Relaxed structures from a DFT study of Zn on La's site in La2O3 (P-3m1)

They can include metastable forms and reference structures, such as a clean host or a free molecule. Learned potentials proposed many of the starting structures, and made any amorphous part.

A periodic cell (La47O72Zn, charge -3), relaxed in r2SCAN:
120
Lattice="-11.8058 -6.8161 0 0 -13.6322 0 -7.8705 0 12.2532" pbc="T T T"
O -11.827 -13.679 0.035
O -3.862 -13.619 0.046
O -7.89 -6.78 0.038
O -3.988 -6.768 0.003
O -1.98 -3.479 0.007
O -5.817 -3.379 0
Zn -11.94 -18.266 1.126
La -5.857 -14.759 1.538
La -11.811 -11.411 1.542
La -7.865 -11.369 1.52
La -5.932 -7.926 1.541
La -3.935 -4.54 1.51
La -1.904 -1.105 1.549
La -9.847 -14.86 1.56
La -3.856 -11.328 1.55
La -1.972 -8.014 1.559
La -9.902 -7.921 1.56
La -7.93 -4.518 1.56
O -9.819 -12.532 2.181
O -5.879 -12.474 2.178
O -7.897 -9.096 2.179
O -5.916 -5.657 2.194
O -1.982 -5.703 2.199
O -3.902 -2.27 2.195
O -7.803 -15.872 2.262
O -11.816 -15.831 2.295
O -1.915 -12.474 2.255
O -11.809 -9.171 2.268
O -4 -9.059 2.264
O -9.772 -5.73 2.294
O -13.81 -14.771 4.022
O -9.8 -14.782 4.025
O -5.841 -14.734 3.984
O -11.802 -11.434 3.991
O -7.865 -11.369 3.968
O -3.927 -11.345 4
O -13.755 -7.956 4.003
O -9.86 -7.991 4.024
O -5.962 -7.923 3.987
O -7.858 -4.52 4.021
O -3.934 -4.542 3.957
La -13.784 -19.321 4.629
La -11.809 -15.862 4.63
La -13.798 -12.506 4.642
La -9.822 -12.514 4.634
La -5.886 -12.482 4.633
La -7.885 -9.098 4.633
La -9.798 -5.709 4.631
La -5.895 -5.661 4.639
La -3.913 -2.282 4.637
La -7.814 -15.886 4.681
La -11.816 -9.143 4.681
La -3.977 -9.066 4.679
O -11.79 -18.171 4.817
O -7.824 -13.622 6.144
O -9.84 -10.271 6.141
O -13.794 -10.25 6.118
O -5.923 -10.213 6.131
O -3.963 -6.781 6.124
O -5.854 -3.409 6.126
O -11.809 -13.646 6.15
O -15.727 -6.812 6.156
O -7.873 -6.819 6.152
O -13.981 -16.918 6.258
O -11.817 -7.061 6.26
O -9.609 -3.298 6.276
La -11.796 -4.549 7.533
La -13.776 -14.794 7.65
La -15.728 -18.144 7.668
La -9.805 -14.803 7.657
La -15.745 -11.359 7.665
La -11.785 -11.414 7.683
La -7.865 -11.368 7.667
La -9.866 -7.972 7.663
La -13.748 -7.943 7.654
La -5.954 -7.946 7.695
La -7.887 -4.531 7.652
La -5.866 -1.091 7.696
O -15.784 -15.858 8.34
O -11.793 -15.941 8.259
O -13.784 -12.493 8.31
O -9.819 -12.517 8.322
O -5.895 -12.472 8.337
O -11.819 -9.156 8.335
O -15.737 -9.097 8.323
O -7.886 -9.106 8.327
O -13.744 -5.654 8.267
O -9.867 -5.684 8.264
O -5.894 -5.678 8.32
O -7.797 -2.259 8.341
O -7.87 -11.365 10.045
O -15.734 -18.185 10.093
O -17.778 -14.763 10.116
O -9.842 -14.777 10.077
O -13.693 -14.749 10.08
O -15.741 -11.36 10.107
O -11.78 -11.427 10.106
O -9.827 -7.956 10.086
O -17.664 -7.895 10.124
O -13.819 -7.9 10.084
O -7.89 -4.619 10.082
O -11.797 -4.548 10.072
La -11.777 -15.932 10.746
La -15.723 -15.868 10.772
La -17.717 -12.51 10.775
La -13.764 -12.498 10.768
La -9.803 -12.519 10.82
La -15.74 -9.074 10.777
La -11.84 -9.097 10.768
La -13.764 -5.65 10.752
La -9.862 -5.702 10.75
La -7.843 -2.308 10.769
La -17.723 -19.264 10.857
La -7.893 -9.134 10.857
O -17.3 -16.817 12.225
O -15.673 -13.611 12.239
O -17.722 -10.292 12.244
O -13.81 -10.192 12.24
O -10.236 -9.988 12.244
O -7.883 -0.476 12.248

A periodic cell (La23O36Zn, charge +3, net moment 2 μB), relaxed in HSE06:
60
Lattice="7.8705 0 -6.1266 -3.9353 6.8161 -6.1266 3.9353 6.8161 6.1266" pbc="T T T"
O 1.878 5.847 -8.402
O 5.858 5.694 -8.302
O 3.78 8.962 -8.31
La 3.789 4.668 -7.719
La 5.821 7.915 -7.611
La 1.911 7.954 -7.32
O 5.699 3.489 -6.248
O -0.014 6.848 -6.087
O 3.911 6.798 -6.134
O 7.808 6.758 -6.082
O 5.747 10.288 -6.095
O 2.049 3.466 -6.021
O 7.011 0.961 -5.292
La 3.771 2.327 -4.669
La 5.778 12.431 -4.671
La -1.989 5.707 -4.575
La 5.949 5.711 -4.616
La 7.872 9.108 -4.579
La 1.989 5.643 -4.513
La 0.008 9.051 -4.49
La 3.938 9.112 -4.504
Zn 8.129 2.287 -4.151
O 7.898 4.234 -4.229
O -2.036 8.044 -4.008
O 7.795 11.395 -3.991
O -0.033 4.582 -3.914
O 3.999 4.572 -3.915
O 1.979 7.939 -3.894
O 5.902 7.962 -3.924
O 3.842 11.365 -3.883
O 4.033 2.202 -2.29
O 6.024 5.685 -2.196
O 9.749 5.652 -2.179
O -0.01 2.294 -2.12
O 1.991 5.626 -2.094
O -0.036 9.041 -2.08
O 3.949 9.11 -2.072
O 7.869 9.153 -2.137
O 1.869 12.539 -2.085
La 1.997 1.16 -1.551
La 7.864 4.393 -1.559
La -0.031 4.578 -1.507
La 4.08 4.566 -1.546
La 5.918 7.969 -1.503
La 9.813 7.954 -1.488
La -0.057 11.293 -1.506
La 3.855 11.414 -1.483
La 1.987 7.92 -1.447
O 2.165 3.455 -0.118
O 5.896 3.408 -0.023
O 3.981 6.737 -0.001
O 11.686 6.813 0.025
O 1.955 10.271 0.036
O 7.923 6.947 0.191
La 1.954 5.689 1.538
La 5.832 5.7 1.545
La 3.881 9.132 1.559
O 3.898 4.509 2.235
O 1.949 7.946 2.154
O 5.846 7.987 2.191

A periodic cell (La23O36Zn, charge +2, net moment 1 μB), relaxed in HSE06:
60
Lattice="7.8705 0 -6.1266 -3.9353 6.8161 -6.1266 3.9353 6.8161 6.1266" pbc="T T T"
O 1.902 5.838 -8.391
O 5.888 5.653 -8.275
O 3.812 8.955 -8.289
La 3.802 4.643 -7.709
La 5.843 7.883 -7.595
La 1.942 7.956 -7.314
O 5.708 3.489 -6.241
O 2.041 3.474 -6.055
O -0.013 6.848 -6.08
O 3.915 6.775 -6.132
O 7.817 6.751 -6.065
O 5.756 10.306 -6.054
O 7.013 0.974 -5.275
La 3.785 2.331 -4.682
La 5.79 12.426 -4.661
La -1.967 5.685 -4.551
La 5.934 5.695 -4.581
La 7.866 9.087 -4.577
La 1.973 5.673 -4.515
La -0.067 9.101 -4.537
La 3.917 9.135 -4.509
Zn 8.166 2.293 -4.15
O 7.871 4.234 -4.174
O 7.812 11.384 -3.979
O -0.014 4.559 -3.898
O 3.96 4.566 -3.922
O -2.043 7.987 -3.949
O 1.948 7.98 -3.926
O 5.884 7.967 -3.937
O 3.844 11.388 -3.869
O 4.121 2.148 -2.355
O 9.747 5.637 -2.177
O 6.032 5.702 -2.193
O -0.031 2.284 -2.125
O 1.968 5.698 -2.118
O -0.061 9.073 -2.07
O 3.93 9.127 -2.086
O 7.86 9.127 -2.144
O 1.877 12.575 -2.059
La 7.838 4.403 -1.558
La 2.027 1.263 -1.495
La 0.04 4.542 -1.462
La 3.997 4.517 -1.505
La 9.81 7.935 -1.503
La 1.961 7.957 -1.474
La 5.885 7.952 -1.512
La -0.047 11.323 -1.502
La 3.851 11.436 -1.47
O 2.324 3.397 -0.186
O 5.921 3.408 -0.019
O 3.992 6.771 0.017
O 11.694 6.821 0.038
O 1.953 10.273 0.035
O 7.932 6.944 0.203
La 1.949 5.627 1.517
La 5.842 5.745 1.577
La 3.87 9.111 1.553
O 1.941 7.915 2.148
O 5.851 8.031 2.2
O 3.922 4.54 2.252

A periodic cell (La23O36Zn, charge +1), relaxed in HSE06:
60
Lattice="7.8705 0 -6.1266 -3.9353 6.8161 -6.1266 3.9353 6.8161 6.1266" pbc="T T T"
O 1.881 5.838 -8.421
O 5.901 5.707 -8.313
O 3.809 8.968 -8.302
La 3.879 4.581 -7.678
La 5.827 7.906 -7.601
La 1.944 7.937 -7.351
O 5.507 3.58 -6.212
O 2.008 3.495 -6.053
O 7.821 6.746 -6.063
O 3.89 6.8 -6.14
O -0.012 6.855 -6.083
O 1.974 10.209 -6.139
O 5.751 10.277 -6.067
O 7.036 0.941 -5.264
La 3.828 2.391 -4.73
La 5.807 12.408 -4.654
La 5.911 5.581 -4.631
La -1.98 5.704 -4.565
La 7.833 9.046 -4.588
La 1.942 5.671 -4.502
La -0.06 9.116 -4.543
La 3.907 9.103 -4.532
Zn 8.166 2.313 -4.166
O 7.945 4.268 -4.121
O 5.849 7.91 -3.97
O -2.034 8.011 -3.952
O 7.83 11.352 -4.014
O -0.042 4.558 -3.896
O 3.903 4.592 -3.879
O 1.936 7.969 -3.913
O 3.851 11.366 -3.89
O 4.129 2.158 -2.374
O 6.025 5.662 -2.203
O 7.803 9.062 -2.199
O -0.033 2.296 -2.109
O 1.92 5.694 -2.092
O 9.774 5.676 -2.14
O -0.064 9.084 -2.067
O 3.933 9.104 -2.111
O 1.905 12.577 -2.079
La 7.857 4.417 -1.56
La 5.868 7.909 -1.551
La 2.042 1.269 -1.524
La 3.977 4.515 -1.498
La 1.952 7.956 -1.474
La 9.79 8.01 -1.453
La -0.023 11.336 -1.5
La 3.881 11.417 -1.486
La -0.028 4.54 -1.439
O 2.348 3.36 -0.178
O 3.993 6.768 0.005
O 11.738 6.807 0.026
O 1.978 10.264 -0.008
O 7.931 6.93 0.196
La 1.96 5.659 1.548
La 5.867 5.758 1.568
La 3.879 9.12 1.556
O 1.946 7.938 2.151
O 5.85 8.035 2.186
O 3.93 4.56 2.255

A periodic cell (La23O36Zn, net moment 1 μB), relaxed in HSE06:
60
Lattice="7.8705 0 -6.1266 -3.9353 6.8161 -6.1266 3.9353 6.8161 6.1266" pbc="T T T"
O 1.888 5.84 -8.364
O 5.91 5.758 -8.351
O 3.811 9.015 -8.163
La 3.896 4.574 -7.657
La 5.827 7.949 -7.613
La 1.955 7.937 -7.324
O 5.609 3.715 -6.285
O 7.79 13.42 -6.207
O 2.019 3.472 -6.108
O 7.862 6.727 -6.056
O 3.918 6.777 -6.11
O -0.074 6.887 -6.083
O 5.83 10.277 -6.101
O 6.43 1.193 -4.845
La 3.997 2.31 -4.699
La 5.933 5.599 -4.63
La -2.001 5.746 -4.585
La -0.107 9.113 -4.56
La 7.885 9.055 -4.568
La 5.878 12.463 -4.626
La 1.967 5.639 -4.529
La 3.937 9.099 -4.544
Zn 7.928 2.268 -4.096
O 7.924 4.278 -4.053
O 5.892 7.945 -3.97
O 1.943 7.96 -3.97
O -2.149 8.065 -3.972
O 7.853 11.343 -3.966
O -0.039 4.548 -3.938
O 3.923 4.526 -3.91
O 3.892 11.356 -3.907
O 4.157 2.151 -2.346
O 5.992 5.673 -2.219
O 9.777 5.689 -2.168
O 7.874 9.043 -2.157
O -0.003 2.283 -2.119
O 1.942 5.688 -2.14
O -0.055 9.051 -2.114
O 3.931 9.094 -2.139
O 1.944 12.549 -2.135
La 2.055 1.24 -1.534
La 3.984 4.513 -1.509
La 7.86 4.494 -1.517
La -0.052 4.551 -1.468
La 1.961 7.944 -1.503
La 5.905 7.915 -1.528
La -0.018 11.337 -1.51
La 3.897 11.395 -1.504
La 9.867 7.97 -1.398
O 2.359 3.375 -0.21
O 5.862 3.438 0.012
O 4 6.793 -0.009
O 1.962 10.233 -0.04
O 7.82 6.807 0.079
La 1.94 5.646 1.546
La 5.887 5.729 1.54
La 3.925 9.097 1.538
O 3.919 4.554 2.236
O 1.989 7.934 2.155
O 5.926 8.037 2.166

A periodic cell (La23O36Zn, charge -1), relaxed in HSE06:
60
Lattice="7.8705 0 -6.1266 -3.9353 6.8161 -6.1266 3.9353 6.8161 6.1266" pbc="T T T"
O 1.907 5.74 -8.319
O 5.934 5.748 -8.336
O 3.937 9.094 -7.886
La 3.938 4.549 -7.63
La 5.922 7.932 -7.586
La 1.94 7.95 -7.586
O 5.66 3.566 -6.288
O 3.912 6.679 -6.096
O 7.86 6.68 -6.08
O -0.115 6.893 -6.081
O 6.042 10.283 -6.092
La 3.929 9.087 -4.672
La 4.038 2.257 -4.606
La 5.917 5.582 -4.612
La 1.963 5.671 -4.606
La -2.009 5.781 -4.606
La -0.095 9.129 -4.616
La 7.878 9.097 -4.608
La 5.987 12.56 -4.615
O -0.037 4.545 -3.979
O 5.886 7.93 -4.036
O 1.953 7.975 -4.035
O 3.961 11.36 -4.042
O 6.149 1.276 -3.945
Zn 7.871 2.276 -3.889
O 7.867 4.268 -3.943
O 3.92 4.517 -3.932
O -2.209 8.099 -3.943
O 7.903 11.361 -3.922
O 3.933 9.092 -2.258
O 3.972 2.212 -2.214
O -0.001 2.271 -2.159
O 1.934 5.712 -2.217
O 5.981 5.704 -2.186
O 9.767 5.681 -2.208
O -0.02 9.011 -2.192
O 7.857 9.046 -2.217
O 2.011 12.511 -2.221
La 1.987 7.955 -1.563
La 5.887 7.972 -1.562
La 3.927 11.345 -1.565
La 1.962 1.154 -1.504
La -0.014 4.531 -1.505
La 3.931 4.54 -1.505
La 7.882 4.575 -1.456
La 9.849 7.957 -1.506
La -0.002 11.362 -1.505
O 2.227 3.542 -0.155
O 3.968 6.856 -0.075
O 1.976 10.174 -0.074
O 5.849 10.242 -0.075
O 0 13.326 -0.137
O 5.784 3.489 0.032
O 7.994 6.886 0.045
La 1.902 5.602 1.522
La 5.894 5.688 1.52
La 3.934 9.091 1.503
O 1.982 7.923 2.148
O 5.922 7.984 2.144
O 3.916 4.575 2.196

A periodic cell (La23O36Zn, charge -2, net moment 1 μB), relaxed in HSE06:
60
Lattice="7.8705 0 -6.1266 -3.9353 6.8161 -6.1266 3.9353 6.8161 6.1266" pbc="T T T"
O 1.911 5.712 -8.336
O 5.951 5.724 -8.302
La 3.931 4.536 -7.619
La 1.951 7.939 -7.639
La 5.924 7.942 -7.638
O 3.937 9.087 -7.45
O 5.571 3.537 -6.237
O 3.905 6.549 -6.051
O 7.883 6.699 -6.086
O -0.104 6.864 -6.084
O 6.153 10.328 -6.052
La 3.936 9.088 -4.749
La 4.029 2.245 -4.586
Zn 7.874 2.271 -4.58
La 5.878 5.577 -4.629
La 1.967 5.674 -4.623
La -1.99 5.773 -4.587
La 7.879 9.089 -4.621
La -0.074 9.16 -4.63
La 6.006 12.525 -4.628
O 5.875 7.93 -4.067
O 1.964 7.988 -4.067
O 3.969 11.346 -4.069
O -0.029 4.539 -3.976
O 6.118 1.247 -3.908
O 7.862 4.301 -3.906
O 3.902 4.496 -3.899
O -2.167 8.08 -3.908
O 7.93 11.354 -3.898
O 3.936 9.089 -2.266
O 3.952 2.209 -2.175
O 0.001 2.271 -2.226
O 1.924 5.723 -2.226
O 5.961 5.713 -2.209
O 9.778 5.697 -2.174
O 0.003 9.022 -2.209
O 7.858 9.028 -2.224
O 2.028 12.515 -2.226
La 1.996 7.959 -1.577
La 5.884 7.971 -1.576
La 3.93 11.333 -1.576
La 1.932 1.14 -1.481
La 0.017 4.511 -1.483
La 3.931 4.552 -1.494
La 7.87 4.564 -1.51
La 9.86 7.981 -1.483
La 0.012 11.358 -1.494
O 2.246 3.631 -0.113
O 3.979 6.87 -0.087
O 1.995 10.159 -0.087
O 5.836 10.234 -0.087
O 0.057 13.275 -0.108
O 7.965 6.886 0.04
O 5.688 3.571 0.07
La 1.898 5.611 1.541
La 5.899 5.687 1.503
La 3.937 9.088 1.489
O 3.912 4.597 2.227
O 1.988 7.926 2.15
O 5.915 7.981 2.151

A periodic cell (La23O36Zn, charge -3), relaxed in HSE06:
60
Lattice="7.8705 0 -6.1266 -3.9353 6.8161 -6.1266 3.9353 6.8161 6.1266" pbc="T T T"
O 1.94 5.647 -8.331
O 5.954 5.671 -8.224
La 1.926 7.9 -7.679
La 5.97 7.94 -7.678
La 3.927 4.517 -7.616
O 3.937 9.088 -7.53
O 5.454 3.491 -6.187
O -0.016 6.756 -6.154
O 3.858 6.568 -6.046
O 6.161 10.278 -6.046
Zn 7.872 2.275 -5.021
La 3.936 9.088 -4.792
La 3.96 2.238 -4.567
La 5.845 5.597 -4.626
La -1.948 5.718 -4.568
La 1.952 5.688 -4.632
La 7.873 9.069 -4.629
La -0.04 9.18 -4.627
La 6.005 12.486 -4.625
O 5.864 7.926 -4.075
O 1.967 7.998 -4.076
O 3.979 11.338 -4.077
O 5.833 1.073 -3.886
O 0.003 4.522 -3.926
O 3.881 4.5 -3.891
O 7.852 4.634 -3.883
O -1.873 7.921 -3.885
O 7.938 11.333 -3.891
O 3.937 9.089 -2.29
O 0.001 2.27 -2.208
O 1.925 5.746 -2.23
O 5.891 5.722 -2.203
O 7.837 9.018 -2.226
O 0.045 9.078 -2.204
O 2.047 12.5 -2.228
O 3.902 2.232 -2.096
O 9.822 5.728 -2.095
La 1.997 7.974 -1.566
La 5.871 7.963 -1.565
La 3.944 11.326 -1.566
La 1.92 1.094 -1.453
La 0.06 4.523 -1.454
La 3.918 4.567 -1.49
La 7.849 4.607 -1.549
La 9.827 8.013 -1.454
La 0.03 11.364 -1.49
O 2.263 3.76 -0.063
O 3.959 6.91 -0.058
O 2.041 10.154 -0.059
O 5.809 10.197 -0.058
O 0.157 13.199 -0.06
O 0.062 6.829 -0.027
O 7.828 6.862 -0.027
O 5.727 3.601 0.076
La 5.921 5.689 1.497
La 3.936 9.089 1.505
La 1.925 5.676 1.56
O 3.926 4.614 2.234
O 1.985 7.964 2.2
O 5.884 7.96 2.199

A periodic cell (La23O36Zn, charge +3, net moment 2 μB), relaxed in DD-RSH-CAM:
60
Lattice="7.8705 0 -6.1266 -3.9353 6.8161 -6.1266 3.9353 6.8161 6.1266" pbc="T T T"
O 1.872 5.846 -8.41
O 5.857 5.687 -8.305
O 3.785 8.951 -8.305
La 3.785 4.674 -7.733
La 5.83 7.903 -7.61
La 1.906 7.958 -7.322
O 5.707 3.491 -6.24
O 7.818 6.743 -6.075
O 3.902 6.795 -6.14
O -0.02 6.864 -6.095
O 5.746 10.289 -6.104
O 2.054 3.47 -6.013
O 7.023 0.935 -5.295
La 3.749 2.335 -4.664
La 5.775 12.42 -4.681
La -1.985 5.71 -4.575
La 5.97 5.711 -4.603
La 7.878 9.108 -4.568
La 1.992 5.653 -4.512
La 0.005 9.049 -4.476
La 3.94 9.11 -4.504
O 7.91 4.228 -4.192
Zn 8.118 2.266 -4.139
O -2.03 8.042 -3.989
O 7.797 11.396 -3.993
O -0.03 4.587 -3.91
O 4.003 4.583 -3.925
O 1.978 7.947 -3.895
O 5.907 7.965 -3.924
O 3.838 11.362 -3.888
O 4.018 2.201 -2.288
O 6.028 5.688 -2.195
O 9.753 5.653 -2.169
O -0.02 2.306 -2.124
O 1.995 5.63 -2.104
O -0.034 9.041 -2.078
O 3.952 9.111 -2.077
O 7.874 9.156 -2.13
O 1.868 12.544 -2.092
La 1.981 1.168 -1.56
La 7.864 4.388 -1.574
La 4.085 4.571 -1.566
La -0.021 4.589 -1.513
La 1.991 7.919 -1.455
La 9.819 7.944 -1.486
La 5.919 7.965 -1.511
La -0.055 11.295 -1.52
La 3.845 11.415 -1.489
O 2.162 3.452 -0.118
O 5.883 3.411 -0.032
O 3.978 6.721 -0.011
O 11.701 6.799 0.024
O 1.95 10.268 0.033
O 7.936 6.978 0.205
La 1.944 5.681 1.559
La 5.831 5.708 1.551
La 3.865 9.137 1.561
O 3.9 4.508 2.23
O 1.946 7.941 2.158
O 5.831 7.994 2.191

A periodic cell (La23O36Zn, charge +2, net moment 1 μB), relaxed in DD-RSH-CAM:
60
Lattice="7.8705 0 -6.1266 -3.9353 6.8161 -6.1266 3.9353 6.8161 6.1266" pbc="T T T"
O 1.893 5.835 -8.401
O 5.883 5.648 -8.266
O 3.811 8.945 -8.3
La 3.793 4.649 -7.712
La 5.838 7.879 -7.603
La 1.932 7.96 -7.329
O 5.715 3.49 -6.227
O 7.817 6.747 -6.066
O 3.904 6.782 -6.14
O -0.01 6.851 -6.083
O 5.749 10.316 -6.053
O 2.038 3.481 -6.047
O 7.024 0.951 -5.279
La 3.757 2.334 -4.682
La 5.785 12.425 -4.665
La 5.94 5.702 -4.575
La 7.863 9.091 -4.563
La -1.966 5.684 -4.533
La 1.986 5.677 -4.513
La -0.07 9.099 -4.529
La 3.917 9.14 -4.51
O 7.879 4.234 -4.154
Zn 8.163 2.281 -4.15
O 7.807 11.386 -3.975
O -0.004 4.564 -3.898
O 3.968 4.572 -3.924
O -2.036 7.987 -3.941
O 1.953 7.983 -3.931
O 5.881 7.971 -3.929
O 3.838 11.391 -3.874
O 4.102 2.15 -2.358
O 9.756 5.638 -2.174
O 6.044 5.713 -2.192
O -0.037 2.287 -2.116
O 1.972 5.7 -2.126
O -0.059 9.063 -2.067
O 3.934 9.129 -2.092
O 7.869 9.131 -2.135
O 1.877 12.572 -2.065
La 7.841 4.386 -1.575
La 2.019 1.263 -1.493
La 0.045 4.547 -1.476
La 4.003 4.524 -1.517
La 9.816 7.929 -1.5
La 1.968 7.956 -1.488
La 5.889 7.961 -1.511
La -0.041 11.31 -1.514
La 3.847 11.439 -1.48
O 2.344 3.399 -0.191
O 5.919 3.402 -0.031
O 3.996 6.773 0.013
O 11.702 6.805 0.039
O 1.957 10.266 0.04
O 7.939 6.958 0.211
La 1.941 5.62 1.52
La 5.834 5.749 1.581
La 3.862 9.112 1.576
O 3.919 4.543 2.248
O 1.933 7.909 2.152
O 5.84 8.027 2.209

A periodic cell (La23O36Zn, charge +1), relaxed in DD-RSH-CAM:
60
Lattice="7.8705 0 -6.1266 -3.9353 6.8161 -6.1266 3.9353 6.8161 6.1266" pbc="T T T"
O 1.871 5.837 -8.429
O 5.894 5.704 -8.315
O 3.809 8.96 -8.312
La 3.873 4.581 -7.689
La 5.83 7.9 -7.609
La 1.942 7.933 -7.351
O 5.498 3.588 -6.201
O 7.818 6.737 -6.061
O 3.889 6.8 -6.146
O -0.009 6.861 -6.089
O 1.978 10.198 -6.144
O 5.743 10.281 -6.068
O 2.01 3.506 -6.046
O 7.046 0.924 -5.266
La 3.812 2.4 -4.736
La 5.803 12.396 -4.659
La 5.922 5.581 -4.62
La -1.973 5.703 -4.556
La 7.833 9.045 -4.585
La 1.945 5.682 -4.498
La -0.066 9.113 -4.537
La 3.908 9.095 -4.532
Zn 8.163 2.299 -4.161
O 7.95 4.26 -4.109
O 5.855 7.911 -3.968
O 7.836 11.351 -4.019
O -0.038 4.56 -3.892
O 3.907 4.602 -3.872
O -2.036 8.007 -3.947
O 1.934 7.975 -3.902
O 3.844 11.363 -3.896
O 4.124 2.16 -2.381
O 6.033 5.66 -2.202
O 7.804 9.061 -2.202
O -0.037 2.303 -2.108
O 1.918 5.691 -2.092
O 9.776 5.682 -2.141
O -0.062 9.088 -2.06
O 3.934 9.105 -2.113
O 1.906 12.582 -2.081
La 7.859 4.409 -1.576
La 5.866 7.903 -1.558
La 2.041 1.277 -1.527
La 3.98 4.519 -1.496
La -0.033 4.551 -1.45
La 1.953 7.956 -1.474
La 9.792 8.012 -1.455
La -0.019 11.342 -1.508
La 3.875 11.418 -1.498
O 2.366 3.351 -0.176
O 3.996 6.764 0.004
O 11.737 6.803 0.036
O 1.983 10.264 -0.01
O 7.942 6.945 0.205
La 1.957 5.656 1.552
La 5.862 5.765 1.579
La 3.876 9.125 1.563
O 1.943 7.936 2.149
O 5.844 8.037 2.19
O 3.93 4.562 2.257

A periodic cell (La23O36Zn, net moment 1 μB), relaxed in DD-RSH-CAM:
60
Lattice="7.8705 0 -6.1266 -3.9353 6.8161 -6.1266 3.9353 6.8161 6.1266" pbc="T T T"
O 1.882 5.846 -8.368
O 5.925 5.754 -8.358
O 3.799 9.022 -8.156
La 3.898 4.58 -7.658
La 5.794 7.946 -7.627
La 1.946 7.946 -7.326
O 5.638 3.723 -6.306
O 1.976 3.533 -6.164
O 3.914 6.773 -6.137
O -0.085 6.898 -6.072
O 5.84 10.26 -6.137
O 7.895 6.688 -6.042
O 6.273 1.217 -4.748
La 4.059 2.29 -4.668
La 5.955 5.601 -4.622
La -1.964 5.74 -4.576
La -0.136 9.089 -4.576
La 7.889 9.069 -4.574
La 5.855 12.501 -4.6
La 1.987 5.626 -4.532
La 3.937 9.104 -4.542
Zn 7.837 2.238 -4.062
O 7.925 4.281 -4.013
O 1.951 7.958 -3.988
O 5.899 7.955 -3.981
O -2.194 8.05 -3.962
O 7.843 11.379 -3.998
O -0.028 4.54 -3.943
O 3.94 4.528 -3.917
O 3.906 11.367 -3.904
O 4.153 2.168 -2.327
O 5.988 5.686 -2.223
O 7.881 9.063 -2.167
O -0.007 2.286 -2.125
O 1.952 5.678 -2.149
O 9.808 5.71 -2.121
O -0.064 9.014 -2.13
O 3.926 9.087 -2.149
O 1.923 12.535 -2.107
La 2.063 1.249 -1.542
La 3.987 4.509 -1.512
La 7.859 4.509 -1.505
La -0.053 4.559 -1.475
La 1.963 7.93 -1.52
La 5.917 7.917 -1.528
La -0.023 11.267 -1.526
La 3.906 11.38 -1.505
La 9.857 8.004 -1.416
O 2.386 3.355 -0.196
O 0.121 13.491 -0.166
O 5.876 3.462 0.014
O 4.007 6.79 0.009
O 1.939 10.19 -0.046
O 7.774 6.788 0.055
La 3.934 9.085 1.543
La 1.934 5.649 1.573
La 5.874 5.724 1.551
O 3.908 4.525 2.249
O 1.986 7.938 2.168
O 5.932 8.03 2.169

A periodic cell (La23O36Zn, charge -1), relaxed in DD-RSH-CAM:
60
Lattice="7.8705 0 -6.1266 -3.9353 6.8161 -6.1266 3.9353 6.8161 6.1266" pbc="T T T"
O 1.906 5.74 -8.319
O 5.933 5.75 -8.338
O 3.937 9.094 -7.894
La 3.939 4.55 -7.633
La 1.941 7.95 -7.591
La 5.921 7.932 -7.591
O 5.652 3.571 -6.29
O 3.911 6.678 -6.096
O 7.858 6.675 -6.08
O -0.119 6.898 -6.081
O 6.044 10.282 -6.092
La 3.929 9.087 -4.666
La 4.04 2.256 -4.601
La 5.916 5.582 -4.607
La 1.965 5.671 -4.601
La -2.009 5.783 -4.602
La -0.095 9.13 -4.611
La 7.877 9.098 -4.603
La 5.988 12.559 -4.61
O -0.036 4.545 -3.979
O 5.886 7.931 -4.034
O 1.954 7.975 -4.033
O 3.96 11.359 -4.04
O 6.147 1.275 -3.936
Zn 7.871 2.276 -3.885
O 7.866 4.271 -3.934
O 3.92 4.516 -3.928
O -2.206 8.099 -3.934
O 7.904 11.362 -3.919
O 3.933 9.092 -2.261
O 3.974 2.213 -2.215
O -0.001 2.271 -2.16
O 1.936 5.713 -2.22
O 5.982 5.705 -2.187
O 9.766 5.679 -2.209
O -0.02 9.01 -2.193
O 7.855 9.047 -2.219
O 2.01 12.508 -2.222
La 1.988 7.956 -1.569
La 5.885 7.972 -1.568
La 3.927 11.344 -1.572
La 1.965 1.152 -1.514
La -0.015 4.534 -1.515
La 3.931 4.539 -1.507
La 7.881 4.575 -1.461
La 9.846 7.956 -1.516
La -0.004 11.362 -1.506
O 2.235 3.546 -0.156
O 3.971 6.857 -0.076
O 1.976 10.171 -0.075
O 5.847 10.243 -0.077
O 0 13.316 -0.137
O 5.784 3.491 0.032
O 7.999 6.887 0.046
La 1.9 5.601 1.527
La 5.893 5.686 1.526
La 3.934 9.091 1.507
O 1.981 7.924 2.149
O 5.922 7.984 2.145
O 3.915 4.575 2.2

A periodic cell (La23O36Zn, charge -2, net moment 1 μB), relaxed in DD-RSH-CAM:
60
Lattice="7.8705 0 -6.1266 -3.9353 6.8161 -6.1266 3.9353 6.8161 6.1266" pbc="T T T"
O 1.902 5.72 -8.339
O 5.95 5.723 -8.302
La 3.923 4.528 -7.627
La 1.939 7.939 -7.638
La 5.932 7.932 -7.637
O 3.937 9.087 -7.443
O 5.543 3.549 -6.231
O 3.896 6.531 -6.054
O 7.877 6.679 -6.083
O -0.119 6.879 -6.082
O 6.171 10.329 -6.055
La 3.938 9.086 -4.759
La 4.035 2.243 -4.582
Zn 7.872 2.272 -4.555
La 5.878 5.576 -4.629
La 1.969 5.665 -4.617
La -1.991 5.779 -4.581
La 7.884 9.095 -4.617
La -0.076 9.161 -4.628
La 6.008 12.525 -4.629
O 5.873 7.935 -4.072
O 1.972 7.988 -4.073
O 3.968 11.339 -4.074
O -0.032 4.54 -3.972
O 6.121 1.249 -3.886
O 7.862 4.298 -3.885
O 3.904 4.496 -3.899
O -2.173 8.083 -3.886
O 7.929 11.354 -3.899
O 3.937 9.089 -2.28
O 3.95 2.21 -2.176
O 0 2.271 -2.222
O 1.91 5.728 -2.231
O 5.972 5.72 -2.212
O 9.778 5.699 -2.175
O 0.001 9.01 -2.212
O 7.86 9.015 -2.231
O 2.038 12.523 -2.23
La 2.001 7.964 -1.587
La 5.879 7.973 -1.586
La 3.932 11.327 -1.588
La 1.942 1.139 -1.495
La 0.013 4.519 -1.494
La 3.93 4.563 -1.5
La 7.873 4.577 -1.51
La 9.853 7.974 -1.495
La 0.021 11.357 -1.5
O 2.27 3.649 -0.107
O 3.988 6.881 -0.092
O 2.001 10.148 -0.092
O 5.822 10.235 -0.092
O 0.06 13.247 -0.103
O 7.986 6.89 0.044
O 5.679 3.585 0.07
La 1.895 5.608 1.546
La 5.892 5.685 1.511
La 3.936 9.088 1.497
O 3.912 4.595 2.226
O 1.987 7.923 2.154
O 5.918 7.981 2.154
